Relaxed structures: PtCu2Al

In PtCu2Al, one Al atom in 8 was replaced by Si or Ge. All runs used one cell of 32 atoms, in which the atoms and the lattice relaxed.

PtCu2Al (I-4m2), relaxed in PBEsol:
{"group": "I-4m2", "cell": {"a": 3.727, "c": 7.402}, "sites": [["Al", "2d", 0, 0.5, 0.75], ["Cu", "2a", 0, 0, 0], ["Cu", "2c", 0, 0.5, 0.25], ["Pt", "2b", 0, 0, 0.5]]}

Si substituting for Al in PtCu2Al (I-4m2), 1 in 8, relaxed in r2SCAN:
{"group": "I-4m2", "cell": {"a": 7.53, "c": 14.613}, "sites": [["Al", "2c", 0, 0.5, 0.25], ["Al", "4e", 0, 0, 0.2503], ["Al", "8g", 0.2486, 0.2486, 0.5], ["Cu", "2a", 0, 0, 0], ["Cu", "2b", 0, 0, 0.5], ["Cu", "4f", 0, 0.5, 0.0014], ["Cu", "8h", 0.2495, 0.2505, 0.25], ["Cu", "8i", 0, 0.2481, 0.3747], ["Cu", "8i", 0, 0.249, 0.8752], ["Pt", "8i", 0, 0.2497, 0.1251], ["Pt", "8i", 0, 0.2556, 0.6272], ["Si", "2d", 0, 0.5, 0.75]]}

Si substituting for Al in PtCu2Al (I-4m2), 1 in 8, relaxed in PBEsol:
{"group": "I-4m2", "cell": {"a": 7.428, "c": 14.849}, "sites": [["Al", "2c", 0, 0.5, 0.25], ["Al", "4e", 0, 0, 0.25], ["Al", "8g", 0.2485, 0.2485, 0.5], ["Cu", "2a", 0, 0, 0], ["Cu", "2b", 0, 0, 0.5], ["Cu", "4f", 0, 0.5, 0.0011], ["Cu", "8h", 0.2496, 0.2504, 0.75], ["Cu", "8i", 0, 0.2477, 0.3745], ["Cu", "8i", 0, 0.2483, 0.8758], ["Pt", "8i", 0, 0.2505, 0.1252], ["Pt", "8i", 0, 0.2555, 0.627], ["Si", "2d", 0, 0.5, 0.75]]}

Ge substituting for Al in PtCu2Al (I-4m2), 1 in 8, relaxed in r2SCAN:
{"group": "I-4m2", "cell": {"a": 7.519, "c": 14.749}, "sites": [["Al", "2c", 0, 0.5, 0.25], ["Al", "4e", 0, 0, 0.25], ["Al", "8g", 0.2488, 0.2488, 0.5], ["Cu", "2a", 0, 0, 0], ["Cu", "2b", 0, 0, 0.5], ["Cu", "4f", 0, 0.5, 0.0016], ["Cu", "8h", 0.2493, 0.2507, 0.25], ["Cu", "8i", 0, 0.2491, 0.8774], ["Cu", "8i", 0, 0.2499, 0.3743], ["Ge", "2d", 0, 0.5, 0.75], ["Pt", "8i", 0, 0.2492, 0.1254], ["Pt", "8i", 0, 0.2504, 0.6243]]}

Ge substituting for Al in PtCu2Al (I-4m2), 1 in 8, relaxed in PBEsol:
{"group": "I-4m2", "cell": {"a": 7.432, "c": 14.93}, "sites": [["Al", "2c", 0, 0.5, 0.25], ["Al", "4e", 0, 0, 0.2499], ["Al", "8g", 0.2489, 0.2489, 0.5], ["Cu", "2a", 0, 0, 0], ["Cu", "2b", 0, 0, 0.5], ["Cu", "4f", 0, 0.5, 0.0013], ["Cu", "8h", 0.2498, 0.2502, 0.25], ["Cu", "8i", 0, 0.2491, 0.8774], ["Cu", "8i", 0, 0.2499, 0.3742], ["Ge", "2d", 0, 0.5, 0.75], ["Pt", "8i", 0, 0.2495, 0.1254], ["Pt", "8i", 0, 0.2503, 0.6243]]}
